MgIn2N2F2 (F-43m)

This crystal was derived from MgAl2N2F2 (F-43m; itself made from MgCr2O4 by substitution) by replacing Al by In.

Structure relaxed by r2SCAN in the program VASP. Relaxed separately: PBE (VASP) and the machine-learned potential SevenNet-0.

Computing times, on virtual CPUs of a shared server
Method | k-points | One run
r2SCAN (VASP) | 6×6×6 | not given
r2SCAN (GPAW) | 6×6×6 | 7.5 min on 8 CPUs
PBE (VASP) | 6×6×6 | not given
SCAN (VASP) | 6×6×6 | not given
SevenNet-0 | n/a | under 1 s on 1 CPU
One run is the wall time to compute the 14-atom cell from scratch, at fixed geometry with those k-points, plus any analysis of its bands, orbitals and charges, which differs between methods.

data_MgIn2N2F2
_symmetry_space_group_name_H-M 'F-43m'
_symmetry_Int_Tables_number 216
_cell_length_a 9.332
_cell_length_b 9.332
_cell_length_c 9.332
_cell_angle_alpha 90
_cell_angle_beta 90
_cell_angle_gamma 90
loop_
_atom_site_label
_atom_site_fract_x
_atom_site_fract_y
_atom_site_fract_z
N1 0.1283 0.1283 0.8717
F1 0.1267 0.1267 0.3733
Mg1 0 0 0
Mg2 0.25 0.25 0.25
In1 0.1379 0.1379 0.6379

In has 3 F at 2.47 and 3 N at 2.19 Å.

At 0 K, SevenNet-0 finds no imaginary vibration at the zone centre.

Formation energy (eV/atom): r2SCAN gives −1.120, PBE gives −0.906, SevenNet-0 gives −0.909
Volume per atom (Å³): r2SCAN gives 14.51, PBE gives 15.16, SevenNet-0 gives 15.00
Bulk modulus (GPa): SevenNet-0 gives 79

It has no band gap in r2SCAN.